Relaxed structures from a DFT study of Gd on C's site in C (Fd-3m)

They can include metastable forms and reference structures, such as a clean host or a free molecule. Learned potentials proposed many of the starting structures, and made any amorphous part.

A periodic cell (C127Gd, charge +1), relaxed in HSE06:
128
Lattice="7.1195 -7.1195 0 7.1195 0 7.1195 0 -7.1195 7.1195" pbc="T T T"
C 3.15 -2.25 1.328
C 4.846 -3.941 1.353
C 1.582 -0.668 1.486
C 6.35 -5.392 1.706
C 7.6 -8.487 2.243
C 3.978 -4.871 2.246
C 2.23 -3.118 2.227
C 5.718 -6.615 2.31
C 6.688 -7.541 3.126
C 8.448 -5.781 3.124
C 3.104 -3.996 3.126
C 1.342 -2.242 3.14
C 4.892 -2.206 3.123
C 3.139 -0.442 3.138
C 4.844 -5.762 3.177
C 6.666 -3.942 3.174
C 7.57 -10.233 4.009
C 9.349 -8.451 4.015
C 5.794 -8.449 4.002
C 3.999 -6.67 4.019
C 7.568 -6.665 4.019
C 2.227 -4.893 4.006
C 5.771 -4.872 4.042
C 4.002 -3.107 4.013
C 6.686 -9.339 4.896
C 4.907 -7.561 4.894
C 8.462 -7.56 4.902
C 3.139 -5.792 4.88
C 6.676 -5.775 4.906
C 10.244 -5.785 4.898
C 1.337 -3.983 4.884
C 4.89 -3.998 4.914
C 8.464 -4.009 4.893
C 6.687 -2.263 4.856
C 3.114 -2.22 4.901
C 4.871 -0.447 4.869
C 2.271 -6.675 5.748
C 7.593 -11.997 5.763
C 5.794 -10.231 5.786
C 9.347 -10.224 5.789
C 4.024 -8.457 5.778
C 11.117 -8.455 5.784
C 7.569 -8.447 5.789
C 5.791 -6.671 5.788
C 9.348 -6.669 5.789
C 4.01 -4.893 5.79
C 7.571 -4.894 5.788
C 5.786 -3.124 5.783
C 6.512 -0.73 6.388
C 1.538 -5.647 6.496
C 6.686 -11.108 6.692
C 4.908 -9.342 6.675
C 8.461 -9.334 6.678
C 3.143 -7.573 6.665
C 6.681 -7.559 6.677
C 10.236 -7.562 6.676
C 4.904 -5.783 6.677
C 8.461 -5.781 6.678
C 12.018 -5.786 6.698
C 3.135 -3.983 6.682
C 6.682 -4.008 6.674
C 10.248 -4.009 6.677
C 4.868 -2.253 6.673
C 8.477 -2.252 6.66
C 9.377 -11.996 7.549
C 12.886 -8.505 7.529
C 5.722 -11.925 7.612
C 4.004 -10.223 7.565
C 7.568 -10.217 7.572
C 11.125 -10.236 7.567
C 2.286 -8.507 7.557
C 5.791 -8.448 7.566
C 9.348 -8.447 7.568
C 4.018 -6.678 7.56
C 7.57 -6.671 7.566
C 11.117 -6.666 7.57
C 5.793 -4.895 7.565
C 9.349 -4.893 7.566
C 7.579 -3.124 7.556
Gd 7.323 -13.748 7.692
C 12.014 -7.539 8.449
C 3.135 -5.787 8.447
C 6.694 -2.24 8.442
C 8.453 -11.106 8.457
C 6.677 -9.33 8.462
C 10.244 -9.338 8.452
C 4.905 -7.561 8.455
C 8.461 -7.559 8.457
C 6.683 -5.782 8.455
C 10.233 -5.774 8.463
C 4.905 -4.005 8.453
C 8.463 -4.007 8.455
C 11.134 -12.013 9.344
C 9.354 -10.229 9.344
C 12.913 -10.235 9.343
C 4.015 -8.451 9.345
C 7.571 -8.448 9.345
C 11.137 -8.449 9.342
C 5.793 -6.673 9.343
C 9.349 -6.671 9.345
C 7.572 -4.895 9.344
C 9.382 -13.808 9.357
C 7.545 -11.926 9.424
C 5.771 -10.195 9.365
C 10.245 -11.124 10.231
C 8.465 -9.341 10.23
C 12.029 -9.341 10.23
C 6.682 -7.563 10.231
C 10.247 -7.559 10.231
C 4.907 -5.783 10.233
C 8.462 -5.783 10.233
C 6.686 -4.005 10.234
C 11.127 -13.789 11.122
C 9.354 -12.014 11.124
C 12.914 -12.014 11.123
C 7.575 -10.228 11.128
C 11.136 -10.234 11.122
C 5.787 -8.455 11.115
C 9.362 -8.458 11.11
C 7.578 -6.68 11.117
C 12.029 -11.125 12.016
C 10.249 -9.347 12.01
C 8.475 -7.575 11.992
C 6.694 -5.792 12.003
C 7.587 -8.524 12.834
C 12.893 -13.822 12.859
C 11.138 -12.015 12.906
C 9.363 -10.251 12.896

A periodic cell (C127Gd, charge +1), relaxed in DD-RSH-CAM:
128
Lattice="7.1195 -7.1195 0 7.1195 0 7.1195 0 -7.1195 7.1195" pbc="T T T"
C 3.152 -2.252 1.325
C 4.842 -3.937 1.355
C 1.576 -0.669 1.46
C 6.341 -5.383 1.711
C 7.602 -8.486 2.238
C 3.975 -4.87 2.247
C 2.231 -3.117 2.227
C 5.711 -6.606 2.316
C 6.686 -7.539 3.126
C 8.446 -5.781 3.122
C 3.103 -3.995 3.127
C 1.342 -2.24 3.139
C 4.891 -2.205 3.123
C 3.136 -0.442 3.135
C 4.84 -5.76 3.181
C 6.662 -3.94 3.176
C 7.571 -10.232 4.008
C 9.348 -8.451 4.014
C 5.794 -8.449 4.002
C 3.999 -6.67 4.018
C 7.568 -6.664 4.017
C 2.227 -4.893 4.008
C 5.77 -4.871 4.044
C 4.002 -3.106 4.013
C 6.687 -9.34 4.896
C 4.907 -7.561 4.894
C 8.462 -7.56 4.901
C 3.141 -5.795 4.878
C 6.677 -5.776 4.907
C 10.244 -5.786 4.896
C 1.337 -3.984 4.885
C 4.89 -3.998 4.914
C 8.465 -4.009 4.892
C 6.685 -2.26 4.859
C 3.113 -2.22 4.901
C 4.876 -0.448 4.875
C 2.277 -6.676 5.743
C 7.596 -12.001 5.765
C 5.794 -10.232 5.786
C 9.347 -10.225 5.79
C 4.026 -8.458 5.778
C 11.117 -8.454 5.785
C 7.569 -8.448 5.788
C 5.791 -6.672 5.789
C 9.349 -6.669 5.788
C 4.009 -4.893 5.79
C 7.572 -4.894 5.787
C 5.785 -3.123 5.784
C 6.532 -0.73 6.391
C 1.537 -5.665 6.494
C 6.685 -11.108 6.693
C 4.908 -9.342 6.675
C 8.461 -9.335 6.678
C 3.146 -7.575 6.663
C 6.682 -7.56 6.677
C 10.236 -7.561 6.676
C 4.904 -5.783 6.676
C 8.461 -5.782 6.677
C 12.017 -5.783 6.702
C 3.134 -3.983 6.682
C 6.682 -4.009 6.674
C 10.248 -4.009 6.676
C 8.481 -2.255 6.661
C 4.872 -2.248 6.672
C 9.375 -12.001 7.544
C 12.894 -8.501 7.534
C 5.716 -11.918 7.619
C 4.004 -10.224 7.566
C 7.568 -10.218 7.572
C 11.127 -10.233 7.566
C 2.293 -8.513 7.553
C 5.791 -8.448 7.566
C 9.348 -8.448 7.568
C 4.018 -6.678 7.559
C 7.57 -6.671 7.566
C 11.117 -6.665 7.571
C 5.792 -4.896 7.565
C 9.349 -4.894 7.565
C 7.58 -3.126 7.556
Gd 7.3 -13.737 7.711
C 3.132 -5.789 8.444
C 6.697 -2.24 8.443
C 8.451 -11.109 8.456
C 6.677 -9.329 8.461
C 10.244 -9.339 8.452
C 4.905 -7.561 8.455
C 8.461 -7.56 8.456
C 12.012 -7.536 8.453
C 6.683 -5.783 8.455
C 10.231 -5.774 8.463
C 4.905 -4.005 8.453
C 8.464 -4.008 8.456
C 9.378 -13.813 9.347
C 11.133 -12.015 9.342
C 9.353 -10.23 9.343
C 12.914 -10.236 9.342
C 4.013 -8.451 9.345
C 7.571 -8.448 9.345
C 11.136 -8.45 9.343
C 5.792 -6.673 9.343
C 9.348 -6.672 9.345
C 7.571 -4.895 9.344
C 7.538 -11.922 9.426
C 5.77 -10.192 9.365
C 10.245 -11.126 10.229
C 8.465 -9.342 10.23
C 12.03 -9.341 10.229
C 6.683 -7.562 10.231
C 10.247 -7.56 10.231
C 4.905 -5.784 10.233
C 8.463 -5.782 10.233
C 6.687 -4.005 10.234
C 11.129 -13.791 11.124
C 9.353 -12.015 11.121
C 12.914 -12.015 11.123
C 7.573 -10.226 11.131
C 11.137 -10.236 11.12
C 5.787 -8.454 11.116
C 9.361 -8.459 11.11
C 7.579 -6.68 11.116
C 12.03 -11.126 12.015
C 10.251 -9.348 12.008
C 8.479 -7.574 11.99
C 6.698 -5.791 12.004
C 7.597 -8.525 12.834
C 12.903 -13.819 12.865
C 11.137 -12.015 12.905
C 9.363 -10.252 12.895
